Sb2SSeTe (Pm)

The starting structure is that of Sb2Te3 (R-3m), with 1/3 of the Te replaced by S and 1/3 of the Te replaced by Se in one ordered arrangement.

How was it computed?
The geometry is from PBE+D3(BJ) (VASP, 370 eV cutoff) under symmetry constraints. Single-point runs followed with r2SCAN+D3(BJ) (VASP).

Computing times, on virtual CPUs of a shared server
Method | k-points | One run
PBE+D3(BJ) (VASP) | 4×6×3 | 98 s on 1 CPU
r2SCAN+D3(BJ) (VASP) | 4×6×3 | 3.2 min on 1 CPU
One run is the wall time to compute the 10-atom cell from scratch, at fixed geometry with those k-points, plus any analysis of its bands, orbitals and charges, which differs between methods.

Spin-orbit coupling is left out of the properties listed below, though the crystal holds Te. The formation energy's elemental references include the S8 molecule.

What does the calculation predict?
Property | Method and value
Band gap (eV) | PBE+D3(BJ) gives 0.09, r2SCAN+D3(BJ) gives 0.26
Formation energy (eV/atom) | PBE+D3(BJ) gives −0.218
Volume per atom (Å³) | PBE+D3(BJ) gives 27.30
Bulk modulus (GPa) | PBE+D3(BJ) gives 34
Shear modulus (GPa) | PBE+D3(BJ) gives 22
Highest TO phonon at Γ (cm⁻¹) | PBE+D3(BJ) gives 248

The hybrid HSE06@PBE in the program GPAW has no result, as it needs a gap in the underlying bands, and they have none.

What is known of its stability?
At 0 K, PBE+D3(BJ) finds no imaginary vibration at the zone centre.

Where are the atoms?
The crystal is monoclinic, Pm (No. 6), with a = 7.033 Å, b = 4.061 Å, c = 9.852 Å, β = 104.1°. Its sites are S 1a (0.780, 0, 0.344), 1b (0.718, 1/2, 0.646); Se 1a (0.002, 0, 0.011), 1b (0.304, 1/2, 0.376); Sb 1a (0.611, 0, 0.794), 1a (0.410, 0, 0.215), 1b (0.076, 1/2, 0.799), 1b (0.902, 1/2, 0.200); Te 1a (0.196, 0, 0.618), 1b (0.500, 1/2, 0.997).